Relaxed structures: ZrPd2Ag

One point defect at a time was put into ZrPd2Ag: Pd vacancy; Zr-on-Pd antisite; Ag vacancy. The perfect cell has 32 atoms. Its lattice was held, and the atoms relaxed.

ZrPd2Ag (P4/mmm), relaxed in r2SCAN (VASP):
{"group": "P4/mmm", "cell": {"a": 3.446, "c": 5.79}, "sites": [["Ag", "1b", 0, 0, 0.5], ["Pd", "2h", 0.5, 0.5, 0.2496], ["Zr", "1a", 0, 0, 0]]}

A neutral Pd vacancy in ZrPd2Ag (P4/mmm), 32-atom cell, relaxed in r2SCAN (VASP):
{"group": "I4mm", "cell": {"a": 9.747, "c": 11.581}, "sites": [["Ag", "8d", 0, 0.2363, 0.7531], ["Ag", "8d", 0, 0.2489, 0.2497], ["Pd", "2a", 0, 0, 0.1188], ["Pd", "2a", 0, 0, 0.3733], ["Pd", "2a", 0, 0, 0.6163], ["Pd", "4b", 0, 0.5, 0.1247], ["Pd", "4b", 0, 0.5, 0.3731], ["Pd", "8c", 0.2479, 0.2479, 0.626], ["Pd", "8c", 0.2482, 0.2482, 0.8761], ["Zr", "8d", 0, 0.249, 0.9998], ["Zr", "8d", 0, 0.2513, 0.5006]]}

A neutral Pd vacancy in ZrPd2Ag (P4/mmm), 32-atom cell, relaxed in PBEsol (VASP):
{"group": "I4mm", "cell": {"a": 9.667, "c": 11.44}, "sites": [["Ag", "8d", 0, 0.2367, 0.7531], ["Ag", "8d", 0, 0.2494, 0.2496], ["Pd", "2a", 0, 0, 0.1206], ["Pd", "2a", 0, 0, 0.3729], ["Pd", "2a", 0, 0, 0.6167], ["Pd", "4b", 0, 0.5, 0.125], ["Pd", "4b", 0, 0.5, 0.3728], ["Pd", "8c", 0.2483, 0.2483, 0.6263], ["Pd", "8c", 0.2488, 0.2488, 0.8756], ["Zr", "8d", 0, 0.2485, 0.9996], ["Zr", "8d", 0, 0.2514, 0.5006]]}

A neutral Zr-on-Pd antisite in ZrPd2Ag (P4/mmm), 32-atom cell, relaxed in r2SCAN (VASP):
{"group": "I4mm", "cell": {"a": 9.747, "c": 11.581}, "sites": [["Ag", "8d", 0, 0.2498, 0.2517], ["Ag", "8d", 0, 0.2592, 0.7485], ["Pd", "2a", 0, 0, 0.1217], ["Pd", "2a", 0, 0, 0.3722], ["Pd", "2a", 0, 0, 0.6183], ["Pd", "4b", 0, 0.5, 0.1232], ["Pd", "4b", 0, 0.5, 0.3773], ["Pd", "8c", 0.2472, 0.2472, 0.8776], ["Pd", "8c", 0.2477, 0.2477, 0.6257], ["Zr", "2a", 0, 0, 0.8547], ["Zr", "8d", 0, 0.2489, 0.4986], ["Zr", "8d", 0, 0.2537, 0.0059]]}

A neutral Zr-on-Pd antisite in ZrPd2Ag (P4/mmm), 32-atom cell, relaxed in PBEsol (VASP):
{"group": "I4mm", "cell": {"a": 9.667, "c": 11.44}, "sites": [["Ag", "8d", 0, 0.2503, 0.2515], ["Ag", "8d", 0, 0.2583, 0.7484], ["Pd", "2a", 0, 0, 0.1242], ["Pd", "2a", 0, 0, 0.3721], ["Pd", "2a", 0, 0, 0.6187], ["Pd", "4b", 0, 0.5, 0.1235], ["Pd", "4b", 0, 0.5, 0.3764], ["Pd", "8c", 0.2476, 0.2476, 0.8767], ["Pd", "8c", 0.2478, 0.2478, 0.6259], ["Zr", "2a", 0, 0, 0.8575], ["Zr", "8d", 0, 0.2493, 0.4985], ["Zr", "8d", 0, 0.2531, 0.0057]]}

A neutral Ag vacancy in ZrPd2Ag (P4/mmm), 32-atom cell, relaxed in r2SCAN (VASP):
{"group": "I4/mmm", "cell": {"a": 9.747, "c": 11.581}, "sites": [["Ag", "2a", 0, 0, 0], ["Ag", "4c", 0, 0.5, 0], ["Ag", "8h", 0.2499, 0.2499, 0], ["Pd", "16n", 0, 0.2484, 0.3769], ["Pd", "16n", 0, 0.249, 0.1266], ["Zr", "4d", 0, 0.5, 0.25], ["Zr", "4e", 0, 0, 0.2593], ["Zr", "8f", 0.25, 0.25, 0.25]]}

A neutral Ag vacancy in ZrPd2Ag (P4/mmm), 32-atom cell, relaxed in PBEsol (VASP):
{"group": "I4/mmm", "cell": {"a": 9.667, "c": 11.44}, "sites": [["Ag", "2a", 0, 0, 0], ["Ag", "4c", 0, 0.5, 0], ["Ag", "8h", 0.2498, 0.2498, 0], ["Pd", "16n", 0, 0.2484, 0.3772], ["Pd", "16n", 0, 0.2489, 0.1261], ["Zr", "4d", 0, 0.5, 0.25], ["Zr", "4e", 0, 0, 0.2592], ["Zr", "8f", 0.25, 0.25, 0.25]]}
